Relaxed structures: CdZn2S2Se

In CdZn2S2Se, every Cd atom was replaced by Mg or Hg. Each began in the structure of CdZn2S2Se, and the atoms and the lattice relaxed within its symmetry.

HgZn2S2Se (Imm2), relaxed in PBEsol (VASP):
{"group": "Imm2", "cell": {"a": 3.935, "b": 3.968, "c": 17.058}, "sites": [["Hg", "2a", 0, 0, 0.3272], ["S", "2b", 0, 0.5, 0.2346], ["S", "2b", 0, 0.5, 0.5866], ["Se", "2b", 0, 0.5, 0.9293], ["Zn", "2a", 0, 0, 0.0115], ["Zn", "2a", 0, 0, 0.6608]]}

MgZn2S2Se (Imm2), held on the lattice of CdZn2S2Se, relaxed in PBEsol (VASP):
{"group": "Imm2", "cell": {"a": 3.928, "b": 3.958, "c": 16.973}, "sites": [["Mg", "2a", 0, 0, 0.3271], ["S", "2b", 0, 0.5, 0.2407], ["S", "2b", 0, 0.5, 0.5866], ["Se", "2b", 0, 0.5, 0.9237], ["Zn", "2a", 0, 0, 0.0089], ["Zn", "2a", 0, 0, 0.663]]}
